Relaxed structures: AlBN2

In AlBN2, a fraction x of the Al atoms was replaced by Sc. Every composition used one cell of 12 atoms with 3 of these sites, and the atoms and the lattice relaxed.

AlBN2 (P3m1), relaxed in vdW-DF3-opt2 (Quantum ESPRESSO):
{"group": "P3m1", "cell": {"a": 2.867, "c": 4.678}, "sites": [["Al", "1a", 0, 0, 0.5049], ["B", "1b", "1/3", "2/3", 0.9854], ["N", "1a", 0, 0, 0.0998], ["N", "1b", "1/3", "2/3", 0.6599]]}

ScAl2B3N6 (P31m), unstable to distortion according to a learned potential, relaxed in vdW-DF3-opt2 (Quantum ESPRESSO):
{"group": "P31m", "cell": {"a": 5.108, "c": 4.732}, "sites": [["Al", "2b", "1/3", "2/3", 0.5037], ["B", "3c", 0, 0.3443, 0.9823], ["N", "1a", 0, 0, 0.0681], ["N", "2b", "1/3", "2/3", 0.1046], ["N", "3c", 0, 0.3637, 0.6668], ["Sc", "1a", 0, 0, 0.5179]]}

ScAl2B3N6 (P31m), unstable to distortion according to a learned potential, relaxed in WC (Quantum ESPRESSO):
{"group": "P31m", "cell": {"a": 5.086, "c": 4.727}, "sites": [["Al", "2b", "1/3", "2/3", 0.5034], ["B", "3c", 0, 0.3434, 0.9828], ["N", "1a", 0, 0, 0.0676], ["N", "2b", "1/3", "2/3", 0.104], ["N", "3c", 0, 0.3629, 0.6675], ["Sc", "1a", 0, 0, 0.5165]]}

Sc2AlB3N6 (P31m), unstable to distortion according to a learned potential, relaxed in vdW-DF3-opt2 (Quantum ESPRESSO):
{"group": "P31m", "cell": {"a": 5.214, "c": 4.847}, "sites": [["Al", "1a", 0, 0, 0.4936], ["B", "3c", 0, 0.6706, 0.0193], ["N", "1a", 0, 0, 0.8871], ["N", "2b", "1/3", "2/3", 0.9266], ["N", "3c", 0, 0.6899, 0.3246], ["Sc", "2b", "1/3", "2/3", 0.4923]]}

ScBN2 (P3m1), relaxed in vdW-DF3-opt2 (Quantum ESPRESSO):
{"group": "P3m1", "cell": {"a": 3.066, "c": 4.979}, "sites": [["B", "1b", "1/3", "2/3", 0.0201], ["N", "1a", 0, 0, 0.9187], ["N", "1b", "1/3", "2/3", 0.3169], ["Sc", "1a", 0, 0, 0.4942]]}
